Relaxed structures from a DFT study of interstitial Ti in GeTe (R3m)

They can include metastable forms and reference structures, such as a clean host or a free molecule. Learned potentials proposed many of the starting structures, and made any amorphous part.

A periodic cell (Ge50Te50Ti, atomic moments summing to 1.3 μB), relaxed in r2SCAN+rVV10:
101
Lattice="10.4285 -6.0209 -7.205 0 12.0418 -7.205 10.4285 6.0209 7.205" pbc="T T T"
Ge 10.421 3.546 -10.934
Ge 12.506 7.161 -10.859
Ge 8.346 7.158 -10.824
Te 10.432 -1.139 -9.376
Te 8.341 2.464 -9.39
Te 6.249 6.05 -9.353
Te 10.434 6.055 -9.358
Te 14.591 6.062 -9.394
Te 16.572 9.636 -9.429
Te 4.185 9.705 -9.389
Te 12.506 9.703 -9.392
Te 12.54 2.435 -9.314
Te 8.348 9.719 -9.326
Ti 18.778 10.798 -8.165
Ge 10.429 1.154 -7.254
Ge 6.254 8.336 -7.256
Ge 10.446 8.338 -7.258
Ge 14.629 8.39 -7.302
Ge 8.349 11.985 -7.265
Ge 8.35 4.714 -7.237
Ge 12.531 4.748 -7.248
Ge 4.192 11.969 -7.244
Ge 12.51 11.975 -7.241
Te 10.425 -3.556 -5.777
Te 8.339 0.077 -5.764
Te 12.525 0.076 -5.769
Te 14.614 3.661 -5.756
Te 4.162 7.268 -5.787
Te 8.344 7.27 -5.763
Te 12.527 7.273 -5.785
Te 16.688 7.284 -5.787
Te 2.092 10.88 -5.764
Te 6.265 10.88 -5.779
Te 10.423 10.882 -5.777
Te 14.601 10.887 -5.766
Te 6.239 3.659 -5.743
Te 10.45 3.661 -5.746
Te 18.774 10.886 -5.463
Ge 14.558 -1.193 -3.719
Ge 4.197 2.354 -3.663
Ge 12.502 2.358 -3.664
Ge 16.642 2.354 -3.686
Ge 4.133 9.541 -3.652
Ge 8.349 9.512 -3.666
Ge 12.561 9.545 -3.654
Ge 16.697 9.565 -3.725
Ge 6.26 13.134 -3.684
Ge 10.441 13.131 -3.684
Ge 14.625 13.18 -3.653
Ge 10.414 -1.253 -3.638
Ge 6.292 -1.248 -3.633
Ge 8.35 2.367 -3.633
Ge 2.098 5.982 -3.634
Ge 6.254 5.962 -3.645
Ge 10.443 5.963 -3.648
Ge 14.606 5.985 -3.644
Ge 18.78 5.973 -3.647
Te 6.252 1.282 -2.162
Te 10.436 1.279 -2.166
Te 18.775 1.362 -2.155
Te 4.168 4.878 -2.161
Te 8.346 4.877 -2.174
Te 12.521 4.88 -2.167
Te 16.687 4.885 -2.176
Te 6.259 8.477 -2.169
Te 10.429 8.478 -2.169
Te 12.527 12.083 -2.187
Te 10.545 15.657 -2.228
Te 2.062 1.258 -2.137
Te 14.624 1.26 -2.136
Te 14.575 8.455 -2.11
Te 8.344 12.122 -2.141
Ge 0.157 0.044 -0.121
Ge 16.536 0.054 -0.14
Ge 18.78 3.585 -0.059
Ge 4.129 7.204 -0.109
Ge 12.563 7.202 -0.109
Ge 16.693 7.175 -0.052
Ge 6.259 10.739 -0.052
Ge 10.44 10.738 -0.053
Ge 8.35 14.238 -0.084
Ge 12.504 14.407 -0.104
Ge 2.091 3.575 -0.038
Ge 6.255 3.572 -0.029
Ge 10.444 3.574 -0.037
Ge 14.607 3.576 -0.044
Ge 8.348 7.165 -0.028
Ge 14.601 10.764 -0.039
Te 4.168 2.478 1.438
Te 8.344 2.484 1.447
Te 12.519 2.478 1.433
Te 16.69 2.467 1.42
Te 14.589 6.095 1.432
Te 8.344 9.681 1.43
Te 10.43 13.303 1.416
Te 6.247 6.09 1.452
Te 10.439 6.088 1.451
Te 12.498 9.676 1.452
Ge 8.349 4.872 3.381
Ge 12.573 4.828 3.487
Ge 10.489 8.374 3.51

A periodic cell (Ge50Te50Ti, charge +1, atomic moments summing to 0.8 μB), relaxed in r2SCAN+rVV10:
101
Lattice="10.4285 -6.0209 -7.205 0 12.0418 -7.205 10.4285 6.0209 7.205" pbc="T T T"
Ge 10.436 3.532 -10.905
Ge 8.343 7.192 -10.813
Ge 12.506 7.172 -10.844
Te 10.428 -1.141 -9.377
Te 8.342 2.46 -9.393
Te 6.253 6.055 -9.366
Te 10.427 6.059 -9.368
Te 14.584 6.054 -9.384
Te 16.559 9.618 -9.422
Te 4.182 9.706 -9.378
Te 12.503 9.711 -9.374
Te 12.529 2.435 -9.332
Te 8.345 9.728 -9.301
Ti 18.78 10.822 -8.264
Ge 10.421 1.145 -7.252
Ge 10.444 8.332 -7.251
Ge 14.621 8.372 -7.305
Ge 8.351 4.729 -7.215
Ge 12.528 4.753 -7.238
Ge 6.25 8.328 -7.249
Ge 4.201 11.977 -7.243
Ge 8.347 11.988 -7.242
Ge 12.497 11.98 -7.234
Te 10.43 -3.552 -5.786
Te 8.339 0.076 -5.759
Te 12.518 0.054 -5.781
Te 14.608 3.655 -5.76
Te 4.16 7.266 -5.777
Te 8.341 7.265 -5.756
Te 12.522 7.267 -5.775
Te 16.692 7.286 -5.799
Te 6.259 10.874 -5.777
Te 10.424 10.876 -5.774
Te 10.44 3.65 -5.748
Te 6.245 3.653 -5.748
Te 2.106 10.881 -5.743
Te 14.582 10.881 -5.746
Te 18.768 10.934 -5.54
Ge 14.554 -1.204 -3.718
Ge 16.646 2.37 -3.684
Ge 18.777 5.967 -3.653
Ge 8.347 9.507 -3.655
Ge 16.681 9.549 -3.69
Ge 6.256 13.129 -3.676
Ge 10.437 13.129 -3.676
Ge 6.286 -1.224 -3.596
Ge 10.413 -1.225 -3.596
Ge 4.173 2.358 -3.611
Ge 8.346 2.362 -3.638
Ge 12.52 2.359 -3.611
Ge 2.094 5.976 -3.643
Ge 6.25 5.952 -3.647
Ge 10.439 5.953 -3.648
Ge 14.602 5.977 -3.65
Ge 4.147 9.536 -3.646
Ge 12.548 9.539 -3.648
Ge 14.62 13.188 -3.643
Te 18.77 1.389 -2.153
Te 4.16 4.869 -2.158
Te 8.342 4.871 -2.175
Te 12.522 4.869 -2.163
Te 16.684 4.882 -2.177
Te 6.254 8.467 -2.167
Te 10.429 8.466 -2.168
Te 12.529 12.078 -2.181
Te 10.559 15.636 -2.217
Te 2.041 1.237 -2.136
Te 14.643 1.24 -2.134
Te 6.248 1.278 -2.145
Te 10.432 1.274 -2.145
Te 14.582 8.455 -2.126
Te 8.341 12.111 -2.143
Ge 18.779 3.585 -0.077
Ge 4.14 7.194 -0.083
Ge 12.549 7.196 -0.08
Ge 10.435 10.745 -0.051
Ge 8.347 14.25 -0.107
Ge 12.501 14.395 -0.109
Ge 0.16 0.049 -0.007
Ge 16.529 0.054 -0.027
Ge 2.109 3.584 -0.043
Ge 6.261 3.575 -0.009
Ge 10.43 3.576 -0.008
Ge 14.588 3.586 -0.047
Ge 8.347 7.165 -0.034
Ge 16.701 7.168 -0.049
Ge 6.258 10.746 -0.048
Ge 14.596 10.772 -0.029
Te 4.172 2.477 1.442
Te 12.512 2.478 1.44
Te 16.682 2.472 1.411
Te 14.594 6.079 1.422
Te 8.344 9.675 1.429
Te 12.499 9.674 1.446
Te 10.42 13.305 1.403
Te 8.339 2.484 1.476
Te 6.251 6.086 1.459
Te 10.43 6.087 1.459
Ge 8.34 4.886 3.384
Ge 12.571 4.814 3.487
Ge 10.474 8.388 3.519

A periodic cell (Ge50Te50Ti, charge +3, atomic moments summing to 0.7 μB), relaxed in r2SCAN+rVV10:
101
Lattice="10.4285 -6.0209 -7.205 0 12.0418 -7.205 10.4285 6.0209 7.205" pbc="T T T"
Ge 10.446 3.536 -10.849
Ge 8.355 7.211 -10.804
Ge 12.519 7.184 -10.839
Te 16.629 9.634 -9.466
Te 10.438 -1.131 -9.37
Te 8.351 2.464 -9.372
Te 6.264 6.072 -9.367
Te 10.433 6.071 -9.367
Te 14.599 6.065 -9.382
Te 4.193 9.715 -9.354
Te 12.532 2.451 -9.343
Te 8.355 9.746 -9.289
Te 12.508 9.716 -9.349
Ti 18.769 10.867 -8.207
Ge 14.625 8.369 -7.299
Ge 10.422 1.148 -7.233
Ge 8.36 4.738 -7.199
Ge 12.528 4.763 -7.229
Ge 6.263 8.332 -7.245
Ge 10.453 8.33 -7.246
Ge 8.36 11.944 -7.238
Ge 12.495 12.009 -7.239
Te 10.444 -3.517 -5.771
Te 12.516 0.059 -5.765
Te 14.611 3.67 -5.76
Te 4.158 7.28 -5.782
Te 8.351 7.267 -5.752
Te 12.543 7.276 -5.783
Te 16.702 7.284 -5.805
Te 2.102 10.911 -5.774
Te 6.262 10.87 -5.77
Te 10.441 10.872 -5.767
Te 14.596 10.911 -5.775
Te 8.351 0.067 -5.746
Te 6.253 3.659 -5.737
Te 10.45 3.656 -5.736
Te 18.776 10.94 -5.541
Ge 14.537 -1.197 -3.676
Ge 16.641 2.394 -3.668
Ge 18.789 5.971 -3.65
Ge 8.356 9.505 -3.654
Ge 6.274 13.105 -3.693
Ge 10.444 13.108 -3.692
Ge 6.289 -1.195 -3.57
Ge 10.43 -1.203 -3.573
Ge 4.202 2.386 -3.591
Ge 8.359 2.374 -3.624
Ge 12.514 2.381 -3.59
Ge 6.278 5.95 -3.637
Ge 10.44 5.95 -3.636
Ge 2.113 5.98 -3.622
Ge 14.61 5.984 -3.624
Ge 4.183 9.554 -3.629
Ge 12.534 9.554 -3.626
Ge 16.694 9.558 -3.638
Ge 14.624 13.207 -3.64
Te 10.497 15.659 -2.258
Te 18.784 1.388 -2.187
Te 4.177 4.874 -2.153
Te 8.354 4.874 -2.159
Te 12.53 4.872 -2.156
Te 16.697 4.893 -2.167
Te 6.26 8.466 -2.163
Te 10.439 8.465 -2.163
Te 12.535 12.089 -2.179
Te 2.051 1.247 -2.118
Te 14.656 1.248 -2.114
Te 6.265 1.292 -2.127
Te 10.437 1.286 -2.13
Te 14.599 8.47 -2.132
Te 8.352 12.099 -2.149
Ge 18.79 3.6 -0.076
Ge 10.444 10.755 -0.051
Ge 8.355 14.216 -0.093
Ge 12.52 14.397 -0.101
Ge 4.22 -0.031 -0.036
Ge 0.156 0.11 0.036
Ge 16.533 0.121 0.023
Ge 2.134 3.602 -0.034
Ge 6.27 3.587 0.006
Ge 10.45 3.587 0
Ge 14.582 3.608 -0.038
Ge 4.146 7.209 -0.03
Ge 8.359 7.19 -0.026
Ge 12.573 7.206 -0.034
Ge 16.726 7.172 -0.027
Ge 6.269 10.757 -0.049
Ge 14.617 10.789 -0.022
Te 16.686 2.504 1.425
Te 14.617 6.082 1.439
Te 8.351 9.691 1.433
Te 12.516 9.691 1.44
Te 10.431 13.305 1.394
Te 4.184 2.49 1.461
Te 8.354 2.486 1.474
Te 12.519 2.493 1.455
Te 6.265 6.107 1.46
Te 10.441 6.105 1.457
Ge 8.361 4.799 3.292
Ge 12.604 4.825 3.529
Ge 10.51 8.415 3.531

A periodic cell (Ge50Te50Ti, charge +4), relaxed in r2SCAN+rVV10:
101
Lattice="10.4285 -6.0209 -7.205 0 12.0418 -7.205 10.4285 6.0209 7.205" pbc="T T T"
Ge 10.445 3.607 -10.79
Ge 12.512 7.232 -10.834
Ge 8.339 7.254 -10.788
Te 16.655 9.615 -9.464
Te 10.431 -1.194 -9.363
Te 6.251 6.032 -9.35
Te 10.428 6.034 -9.352
Te 14.595 6.012 -9.377
Te 4.178 9.644 -9.371
Te 12.504 9.648 -9.37
Te 8.34 2.41 -9.343
Te 12.54 2.395 -9.333
Te 8.34 9.689 -9.314
Ti 18.771 10.838 -8.073
Ge 14.593 8.423 -7.288
Ge 6.282 1.195 -7.219
Ge 10.398 1.198 -7.216
Ge 14.557 1.224 -7.223
Ge 8.342 4.8 -7.193
Ge 12.507 4.827 -7.22
Ge 6.238 8.409 -7.223
Ge 10.446 8.41 -7.221
Ge 8.342 11.965 -7.234
Te 10.435 -3.606 -5.791
Te 8.339 -0.013 -5.766
Te 12.508 0.001 -5.756
Te 14.597 3.615 -5.758
Te 4.151 7.232 -5.774
Te 12.532 7.233 -5.771
Te 16.686 7.208 -5.804
Te 2.103 10.839 -5.786
Te 6.251 10.836 -5.764
Te 10.43 10.838 -5.76
Te 14.584 10.838 -5.79
Te 6.243 3.602 -5.74
Te 10.436 3.604 -5.736
Te 8.341 7.242 -5.736
Te 18.767 10.85 -5.492
Ge 14.534 -1.155 -3.662
Ge 6.259 13.162 -3.665
Ge 10.422 13.162 -3.665
Ge 6.262 -1.169 -3.593
Ge 10.417 -1.168 -3.591
Ge 4.202 2.435 -3.6
Ge 8.343 2.426 -3.627
Ge 12.48 2.433 -3.597
Ge 16.629 2.429 -3.647
Ge 2.105 6.011 -3.599
Ge 6.273 6.001 -3.628
Ge 10.411 6.001 -3.622
Ge 14.575 6.009 -3.598
Ge 18.769 6.018 -3.622
Ge 8.339 9.537 -3.626
Ge 4.183 9.607 -3.601
Ge 12.497 9.61 -3.6
Ge 16.662 9.627 -3.582
Ge 14.592 13.251 -3.628
Te 10.462 15.635 -2.257
Te 18.772 1.257 -2.215
Te 4.177 4.814 -2.153
Te 8.337 4.816 -2.155
Te 16.679 4.825 -2.163
Te 6.264 8.41 -2.159
Te 10.417 8.414 -2.156
Te 12.512 12.032 -2.166
Te 2.036 1.181 -2.103
Te 6.253 1.228 -2.15
Te 10.428 1.228 -2.146
Te 14.646 1.182 -2.108
Te 12.507 4.814 -2.147
Te 14.566 8.412 -2.125
Te 8.341 12.094 -2.115
Ge 18.767 3.603 -0.087
Ge 8.34 14.197 -0.055
Ge 12.519 14.444 -0.08
Ge 4.208 0.021 -0.028
Ge 12.475 0.02 -0.026
Ge 0.19 0.107 0.001
Ge 16.496 0.106 0.002
Ge 2.12 3.642 -0.022
Ge 6.253 3.626 0.002
Ge 10.426 3.623 0
Ge 14.559 3.641 -0.024
Ge 8.341 7.229 -0.005
Ge 12.554 7.248 -0.015
Ge 6.249 10.787 -0.027
Ge 10.427 10.785 -0.027
Ge 14.601 10.847 -0.016
Te 4.179 2.421 1.45
Te 12.502 2.421 1.449
Te 16.673 2.416 1.414
Te 14.602 6.019 1.45
Te 12.511 9.64 1.447
Te 10.424 13.231 1.4
Te 8.34 2.411 1.451
Te 6.249 6.038 1.454
Te 10.435 6.037 1.452
Te 8.338 9.623 1.453
Ge 8.345 4.749 3.262
Ge 12.578 4.867 3.544
Ge 10.481 8.452 3.559

A periodic cell (Ge50Te50Ti, charge +2, atomic moments summing to 1.4 μB), relaxed in r2SCAN+rVV10:
101
Lattice="10.4285 -6.0209 -7.205 0 12.0418 -7.205 10.4285 6.0209 7.205" pbc="T T T"
Ge 10.524 6.072 -14.324
Ge 10.43 3.613 -10.806
Ge 8.339 7.216 -10.828
Ge 12.505 7.227 -10.822
Te 16.618 9.601 -9.506
Te 10.425 -1.19 -9.357
Te 14.59 6.016 -9.367
Te 4.176 9.642 -9.369
Te 12.501 9.645 -9.365
Te 8.338 2.414 -9.338
Te 12.551 2.391 -9.302
Te 6.252 6.027 -9.35
Te 10.427 6.029 -9.35
Te 8.338 9.697 -9.293
Ti 18.768 10.811 -8.156
Ge 14.601 8.43 -7.282
Ge 8.338 11.936 -7.269
Ge 6.281 1.202 -7.223
Ge 10.395 1.203 -7.22
Ge 14.536 1.232 -7.243
Ge 8.342 4.809 -7.186
Ge 12.508 4.824 -7.222
Ge 6.238 8.419 -7.226
Ge 10.439 8.417 -7.224
Ge 16.582 12.093 -7.125
Te 10.425 -3.608 -5.769
Te 8.338 -0.015 -5.77
Te 12.495 0.006 -5.764
Te 14.589 3.618 -5.759
Te 4.144 7.237 -5.774
Te 12.532 7.236 -5.772
Te 16.687 7.214 -5.789
Te 2.093 10.834 -5.763
Te 6.247 10.831 -5.771
Te 10.43 10.83 -5.773
Te 14.586 10.834 -5.766
Te 6.248 3.61 -5.742
Te 10.431 3.611 -5.737
Te 8.338 7.25 -5.732
Te 18.765 10.85 -5.404
Ge 14.534 -1.153 -3.672
Ge 6.255 13.175 -3.668
Ge 10.416 13.172 -3.668
Ge 6.271 -1.174 -3.583
Ge 10.405 -1.173 -3.581
Ge 4.157 2.407 -3.598
Ge 8.338 2.409 -3.635
Ge 12.516 2.408 -3.595
Ge 16.642 2.426 -3.646
Ge 2.101 6.024 -3.589
Ge 6.26 6.003 -3.63
Ge 10.412 6.001 -3.626
Ge 14.575 6.018 -3.593
Ge 18.766 6.03 -3.612
Ge 4.172 9.608 -3.586
Ge 8.335 9.578 -3.615
Ge 12.5 9.605 -3.592
Ge 16.675 9.634 -3.602
Ge 14.599 13.245 -3.619
Te 10.488 15.619 -2.3
Te 18.768 1.284 -2.238
Te 8.334 4.812 -2.167
Te 16.68 4.832 -2.152
Te 6.264 8.414 -2.151
Te 10.409 8.416 -2.151
Te 12.512 12.032 -2.162
Te 2.037 1.182 -2.106
Te 6.243 1.227 -2.147
Te 10.429 1.227 -2.144
Te 14.64 1.185 -2.11
Te 4.169 4.808 -2.148
Te 12.507 4.812 -2.146
Te 14.552 8.409 -2.103
Te 8.334 12.101 -2.109
Ge 18.766 3.581 -0.093
Ge 12.503 14.449 -0.075
Ge 4.19 0.017 -0.029
Ge 12.486 0.016 -0.029
Ge 2.105 3.631 -0.025
Ge 6.248 3.626 -0.005
Ge 10.426 3.623 -0.009
Ge 14.57 3.627 -0.025
Ge 8.338 7.23 -0.01
Ge 12.572 7.254 -0.041
Ge 6.244 10.797 -0.02
Ge 10.426 10.792 -0.022
Ge 14.595 10.844 -0.019
Ge 8.335 14.252 -0.027
Te 4.172 2.421 1.445
Te 8.338 2.412 1.444
Te 12.503 2.42 1.443
Te 16.68 2.409 1.433
Te 10.431 6.038 1.446
Te 14.609 6.021 1.441
Te 12.514 9.639 1.445
Te 10.414 13.234 1.413
Te 6.247 6.038 1.451
Te 8.337 9.627 1.454
Ge 8.34 4.742 3.23
Ge 12.569 4.869 3.531
Ge 10.466 8.445 3.56

A periodic cell (Ge50Te50Ti, charge +1, atomic moments summing to 0.8 μB), relaxed in r2SCAN+rVV10:
101
Lattice="10.4285 -6.0209 -7.205 0 12.0418 -7.205 10.4285 6.0209 7.205" pbc="T T T"
Ge 10.432 3.611 -10.873
Ge 8.343 7.221 -10.876
Ge 12.506 7.217 -10.849
Te 10.439 -1.187 -9.39
Te 8.343 2.418 -9.373
Te 6.265 6.018 -9.377
Te 10.425 6.019 -9.381
Te 14.593 6.007 -9.384
Te 4.19 9.636 -9.391
Te 12.498 9.632 -9.388
Te 16.579 9.572 -9.43
Te 12.556 2.387 -9.32
Te 8.345 9.678 -9.321
Ti 18.777 10.83 -8.199
Ge 14.605 8.43 -7.294
Ge 10.415 1.208 -7.246
Ge 8.346 4.816 -7.208
Ge 12.508 4.825 -7.243
Ge 6.255 8.415 -7.245
Ge 10.434 8.412 -7.244
Te 10.429 -3.611 -5.795
Te 8.346 0.003 -5.785
Te 12.513 0.007 -5.777
Te 6.247 3.607 -5.754
Te 10.441 3.606 -5.751
Te 14.594 3.615 -5.775
Te 4.174 7.228 -5.782
Te 8.344 7.24 -5.752
Te 12.516 7.228 -5.778
Te 16.684 7.225 -5.789
Te 2.09 10.833 -5.786
Te 6.261 10.831 -5.775
Te 10.426 10.832 -5.78
Te 14.6 10.834 -5.788
Te 18.769 10.837 -5.469
Ge 14.551 -1.167 -3.686
Ge 16.637 2.434 -3.679
Ge 16.68 9.631 -3.663
Ge 6.265 13.18 -3.678
Ge 10.422 13.18 -3.676
Ge 6.286 -1.194 -3.624
Ge 10.405 -1.193 -3.62
Ge 4.191 2.416 -3.63
Ge 8.345 2.407 -3.647
Ge 12.498 2.415 -3.624
Ge 2.111 6.037 -3.624
Ge 6.26 6.018 -3.644
Ge 10.427 6.016 -3.636
Ge 14.576 6.035 -3.619
Ge 18.77 6.039 -3.638
Ge 4.169 9.602 -3.617
Ge 8.345 9.605 -3.622
Ge 12.518 9.602 -3.617
Ge 14.615 13.236 -3.639
Te 6.258 1.214 -2.169
Te 10.431 1.216 -2.164
Te 18.775 1.324 -2.22
Te 4.181 4.814 -2.167
Te 8.342 4.816 -2.179
Te 12.508 4.813 -2.158
Te 16.678 4.835 -2.181
Te 6.269 8.421 -2.161
Te 10.421 8.425 -2.157
Te 12.525 12.029 -2.178
Te 10.539 15.594 -2.226
Te 2.045 1.181 -2.13
Te 14.646 1.179 -2.13
Te 14.559 8.408 -2.112
Te 8.343 12.086 -2.125
Ge 8.342 -0.054 -0.068
Ge 18.774 3.601 -0.102
Ge 4.127 7.249 -0.068
Ge 12.556 7.248 -0.066
Ge 12.509 14.452 -0.093
Ge 4.203 0.006 -0.036
Ge 12.486 0.006 -0.036
Ge 0.147 0.076 -0.042
Ge 16.543 0.071 -0.048
Ge 2.108 3.635 -0.039
Ge 6.266 3.616 -0.014
Ge 10.419 3.612 -0.013
Ge 14.584 3.632 -0.04
Ge 8.343 7.216 -0.016
Ge 16.705 7.228 -0.042
Ge 6.248 10.808 -0.029
Ge 10.444 10.809 -0.029
Ge 14.61 10.847 -0.04
Ge 8.343 14.28 -0.048
Te 4.18 2.413 1.431
Te 12.511 2.414 1.43
Te 16.691 2.403 1.406
Te 14.602 6.026 1.427
Te 8.346 9.626 1.435
Te 12.523 9.635 1.431
Te 10.431 13.248 1.414
Te 8.341 2.407 1.459
Te 6.257 6.022 1.461
Te 10.425 6.015 1.46
Ge 8.341 4.82 3.335
Ge 12.566 4.856 3.517
Ge 10.483 8.453 3.522

A periodic cell (Ge50Te50Ti, charge +3, atomic moments summing to 0.7 μB), relaxed in r2SCAN+rVV10:
101
Lattice="10.4285 -6.0209 -7.205 0 12.0418 -7.205 10.4285 6.0209 7.205" pbc="T T T"
Ge 10.447 3.621 -10.81
Ge 12.524 7.237 -10.84
Ge 8.354 7.256 -10.828
Te 16.644 9.613 -9.47
Te 10.446 -1.188 -9.375
Te 8.353 2.423 -9.357
Te 6.27 6.037 -9.365
Te 10.435 6.042 -9.367
Te 14.611 6.023 -9.384
Te 4.193 9.655 -9.378
Te 12.512 9.654 -9.377
Te 12.552 2.405 -9.339
Te 8.353 9.699 -9.318
Ti 18.784 10.849 -8.139
Ge 14.612 8.437 -7.287
Ge 8.353 11.966 -7.251
Ge 6.295 1.215 -7.229
Ge 10.417 1.209 -7.231
Ge 14.573 1.234 -7.231
Ge 4.194 4.838 -7.233
Ge 8.352 4.816 -7.195
Ge 12.52 4.836 -7.235
Ge 6.253 8.419 -7.235
Ge 10.452 8.419 -7.231
Te 10.441 -3.59 -5.781
Te 8.356 0.004 -5.776
Te 12.519 0.01 -5.768
Te 10.45 3.615 -5.751
Te 14.61 3.628 -5.769
Te 4.169 7.24 -5.78
Te 12.541 7.239 -5.782
Te 16.699 7.223 -5.799
Te 6.263 10.84 -5.773
Te 10.442 10.842 -5.772
Te 14.594 10.848 -5.783
Te 2.106 10.85 -5.792
Te 6.258 3.615 -5.743
Te 8.351 7.254 -5.742
Te 18.775 10.861 -5.489
Ge 14.546 -1.147 -3.67
Ge 16.642 2.442 -3.656
Ge 6.28 13.178 -3.683
Ge 10.434 13.173 -3.674
Ge 6.282 -1.165 -3.6
Ge 10.423 -1.165 -3.601
Ge 4.204 2.437 -3.602
Ge 8.354 2.43 -3.632
Ge 12.503 2.432 -3.605
Ge 2.12 6.025 -3.607
Ge 6.282 6.015 -3.629
Ge 10.429 6.011 -3.628
Ge 14.589 6.028 -3.606
Ge 18.788 6.032 -3.63
Ge 4.193 9.617 -3.609
Ge 8.351 9.574 -3.622
Ge 12.517 9.617 -3.608
Ge 16.683 9.637 -3.618
Ge 14.618 13.258 -3.63
Te 10.506 15.628 -2.264
Te 6.266 1.235 -2.154
Te 10.44 1.235 -2.154
Te 18.785 1.287 -2.232
Te 4.19 4.825 -2.153
Te 8.354 4.828 -2.164
Te 12.52 4.82 -2.152
Te 16.695 4.839 -2.17
Te 6.275 8.424 -2.159
Te 10.43 8.424 -2.162
Te 12.532 12.042 -2.175
Te 2.054 1.191 -2.118
Te 14.65 1.197 -2.119
Te 14.576 8.419 -2.12
Te 8.352 12.098 -2.124
Ge 18.78 3.612 -0.088
Ge 8.353 14.236 -0.052
Ge 12.53 14.454 -0.084
Ge 4.215 0.024 -0.034
Ge 12.492 0.026 -0.034
Ge 0.176 0.113 0.001
Ge 16.534 0.105 0.013
Ge 2.123 3.646 -0.029
Ge 6.266 3.631 -0.004
Ge 10.444 3.628 -0.012
Ge 14.585 3.65 -0.027
Ge 8.354 7.235 -0.01
Ge 12.576 7.264 -0.039
Ge 6.263 10.805 -0.035
Ge 10.445 10.803 -0.039
Te 4.189 2.426 1.442
Te 8.356 2.415 1.444
Te 12.518 2.428 1.439
Te 16.692 2.432 1.425
Te 6.261 6.042 1.448
Te 10.449 6.04 1.45
Te 14.62 6.04 1.439
Te 8.355 9.637 1.44
Te 12.529 9.65 1.435
Te 10.437 13.244 1.395
Ge 8.382 4.758 3.273
Ge 12.59 4.873 3.526
Ge 10.497 8.458 3.539

A periodic cell (Ge25Te25Ti, charge +2, atomic moments summing to 1.4 μB), relaxed in r2SCAN+rVV10:
51
Lattice="0 0 -10.8076 10.4285 6.0209 -3.6025 0 -12.0418 -3.6025" pbc="T T T"
Te 8.374 -7.204 -16.498
Ge 8.304 -4.843 -14.44
Te 4.188 -2.388 -13.127
Te 0.038 -9.615 -12.881
Te 4.202 -9.598 -12.943
Te 2.092 -5.987 -12.872
Te 6.281 -5.986 -12.876
Te 8.342 -2.399 -12.865
Te 6.253 1.211 -12.866
Ge 1.894 -3.712 -11.023
Ge 6.51 -3.692 -11.001
Ge 4.236 0.278 -11.014
Ge 2.031 -10.835 -10.855
Ge 0.029 -7.251 -10.874
Ge 8.251 -7.272 -10.869
Ge 10.386 -3.594 -10.886
Ge 8.369 0.028 -10.852
Ge 6.249 3.579 -10.881
Ge 4.12 -7.217 -10.834
Ti 4.199 -2.371 -10.367
Te 0.009 -12.003 -9.322
Te 2.11 -8.394 -9.289
Te 6.279 -8.393 -9.282
Te 0.058 -4.772 -9.341
Te 8.382 -4.798 -9.34
Te 8.375 2.444 -9.29
Te 4.177 -4.919 -9.193
Te 1.984 -1.134 -9.186
Te 6.448 -1.088 -9.231
Ge 6.226 -6.06 -7.257
Ge 2.095 -6.01 -7.294
Ge 0.009 -2.396 -7.302
Ge 8.338 -2.411 -7.267
Ge 6.249 1.209 -7.272
Ge 10.358 1.173 -7.334
Ge 4.118 -9.643 -7.243
Ge 4.146 -2.416 -7.18
Te 0.033 -7.196 -5.685
Te 4.204 -7.227 -5.724
Te 2.112 -3.587 -5.699
Te 6.277 -3.586 -5.722
Te 4.2 0.017 -5.723
Te 8.367 0.025 -5.706
Ge 6.286 -1.178 -3.779
Ge 1.996 -8.469 -3.663
Ge 4.13 -4.877 -3.671
Ge 2.006 -1.194 -3.664
Ge 8.334 2.467 -3.679
Ge 10.408 5.992 -3.63
Te 0.022 -2.401 -2.058
Te 2.124 1.223 -2.065

A periodic cell (Ge25Te25Ti, atomic moments summing to 1.4 μB), relaxed in r2SCAN+rVV10:
51
Lattice="0 0 -10.8076 10.4285 6.0209 -3.6025 0 -12.0418 -3.6025" pbc="T T T"
Ge 6.189 -8.415 -14.465
Ge 8.259 -4.793 -14.482
Ti 8.392 0.042 -13.928
Te 0.039 -9.586 -12.888
Te 4.196 -9.593 -12.9
Te 2.109 -5.992 -12.868
Te 6.282 -5.959 -12.882
Te 4.237 -2.364 -12.886
Te 8.388 4.834 -12.926
Te 8.327 -2.495 -12.715
Te 6.16 1.257 -12.73
Ge 0.206 -7.234 -11.114
Ge 1.986 -10.857 -10.92
Ge 4.091 -7.21 -10.902
Ge 8.281 -7.235 -10.917
Ge 2.109 -3.557 -10.927
Ge 6.237 -3.57 -10.949
Ge 10.382 -3.636 -10.863
Ge 4.175 0 -10.943
Ge 8.249 -0.03 -10.872
Ge 10.404 3.639 -10.911
Te 0.054 -11.998 -9.263
Te 2.095 -8.386 -9.326
Te 8.38 -4.799 -9.288
Te 8.369 2.438 -9.27
Te 4.193 -4.791 -9.238
Te 0.184 -4.702 -9.213
Te 2.118 -1.183 -9.238
Te 6.241 -1.2 -9.222
Ge 4.103 -2.417 -7.391
Ge 8.274 -2.435 -7.364
Ge 6.19 1.198 -7.354
Ge 2.078 -6.012 -7.297
Ge 6.154 -6.046 -7.333
Te 8.362 0.023 -5.885
Te 0.02 -7.202 -5.666
Te 4.225 -7.185 -5.662
Te 2.125 -3.582 -5.656
Te 6.31 3.644 -5.681
Te 6.275 -3.584 -5.635
Te 4.197 0.019 -5.641
Ge 8.449 2.636 -3.889
Ge 0.027 -4.778 -3.81
Ge 4.145 -4.792 -3.778
Ge 6.071 -1.286 -3.843
Ge 2.076 -1.179 -3.776
Ge 2.031 -8.423 -3.704
Ge 4.124 2.377 -3.671
Ge 10.387 5.998 -3.71
Te 0.034 -2.388 -2.064
Te 2.143 1.211 -2.081
